Sn2MoSe2Te4 (P3m1)

This crystal was derived from Nb2MoSe2Te4 (P3m1) by replacing Nb by Ta, then replacing Ta by Sn.

r2SCAN+rVV10: meta-GGA DFT (VASP), gave the structure
rev-vdW-DF2: plane-wave DFT (VASP), relaxed for itself

Computing times, on virtual CPUs of a shared Intel Xeon server
Method | k-points | One run
r2SCAN+rVV10 (VASP) | 10×10×2 | not given
rev-vdW-DF2 (VASP) | 10×10×2 | not given
r2SCAN (VASP) | 10×10×2 | not given
OFR2 (VASP) | 10×10×2 | not given
HSE06 (VASP) | 6×6×1 | not given
PBEsol+DMFT (w2dynamics) | 12×12×2 | 9.5 min on 8 CPUs
One run is the wall time to compute the 9-atom cell from scratch, at fixed geometry with those k-points, plus any analysis of its bands, orbitals and charges, which differs between methods. DMFT's k-points and times are for primitive cells, which can have fewer atoms, and one run covers its bands and all the iterations of its loop.

An atom moved by 0.9 Å as the cell relaxed, so its bonds may not be those that it was built with. The cell's proportions changed by 25% as it relaxed. A machine-learned potential finds that this structure, once disturbed, distorts and gains at least 73 meV per atom. The density of states is a broadened average over interpolated bands, and can be 20% or more from the value at the Fermi level itself.

Formation energy (eV/atom): r2SCAN+rVV10 gives −0.078, rev-vdW-DF2 gives −0.127
Volume per atom (Å³): r2SCAN+rVV10 gives 26.86, rev-vdW-DF2 gives 26.71
Density of states at E_F (states/eV per atom): r2SCAN+rVV10 gives 0.45, rev-vdW-DF2 gives 0.50

It has no band gap in r2SCAN+rVV10, and the states at the Fermi level are mainly Te p. Dynamical mean-field theory (PBEsol+DMFT in w2dynamics; U = 3.2 eV and J = 0.53 eV on Mo d; a static U of 3 eV on Se p and 2 eV on Te p) describes the paramagnet at 600 K. Such results depend on U and J, and some true Mott insulators stay metals. The paramagnet is a Fermi liquid. It has a mass enhancement of 1.0 and no large unscreened d moment.

The crystal is trigonal (P3m1). Its primitive cell in extended XYZ format, in Å:
9
Lattice="3.3387 0 0 -1.6694 2.8914 0 0 0 25.0419" pbc="T T T"
Se 0 1.928 14.711
Se 0 1.928 18.011
Sn 0 0 24.569
Sn 0 1.928 8.513
Mo 0 0 16.362
Te 0 0 5.784
Te 0 0 11.251
Te 0 1.928 2.251
Te 0 1.928 21.833